Cubic TiMoMn2 from first principles

The starting structure is that of TiWMn2 (Fm-3m), with W replaced by Mo.

We optimised the atoms and lattice with plane-wave PBE in our DFT code, keeping the symmetry. We then ran r2SCAN (VASP) on the result. For comparison we relaxed it with the machine-learned potential PET-OMat-S.

Computing times, on virtual CPUs of a shared Intel Xeon (Granite Rapids) server
Method | k-points | One run
PBE (our DFT code) | 10×10×10 | 13 s on 1 CPU
r2SCAN (VASP) | 10×10×10 | not given
HSEsol (our DFT code) | 6×6×6 | 39 s on 4 CPUs
PET-OMat-S | n/a | under 1 s on 1 CPU
One run is the wall time to compute the 4-atom cell from scratch, at fixed geometry with those k-points, plus any analysis of its bands, orbitals and charges, which differs between methods.

The density of states is a broadened average over interpolated bands, and can be 20% or more from the value at the Fermi level itself. The properties listed below are for a state with no moment on Mn. The formation energy's elemental references include antiferromagnetic fcc Mn. The Fermi velocity is from interpolated bands, which at times puts it 10 to 20% too low.

Formation energy (eV/atom): PBE gives −0.217, PET-OMat-S gives −0.233
Volume per atom (Å³): PBE gives 13.16, PET-OMat-S gives 13.14
Bulk modulus (GPa): PBE gives 230, PET-OMat-S gives 218
Density of states at E_F (states/eV per atom): PBE gives 0.36, r2SCAN gives 0.29
Shear modulus (GPa): PBE gives 109, PET-OMat-S gives 100
Debye temperature from elasticity (K): PBE gives 519, PET-OMat-S gives 499
Highest phonon at Γ (cm⁻¹): PBE gives 275, PET-OMat-S gives 274
Mean Fermi velocity (10⁵ m/s): PBE gives 3.5, r2SCAN gives 4.1

It has no band gap in PBE, and the states at the Fermi level are mainly Mn d.

At 0 K, PBE finds no imaginary vibration at the zone centre.

data_TiMoMn2
_symmetry_space_group_name_H-M 'Fm-3m'
_symmetry_Int_Tables_number 225
_cell_length_a 5.95
_cell_length_b 5.95
_cell_length_c 5.95
_cell_angle_alpha 90
_cell_angle_beta 90
_cell_angle_gamma 90
loop_
_atom_site_label
_atom_site_fract_x
_atom_site_fract_y
_atom_site_fract_z
Ti1 0 0 0.5
Mn1 0.25 0.25 0.25
Mo1 0 0 0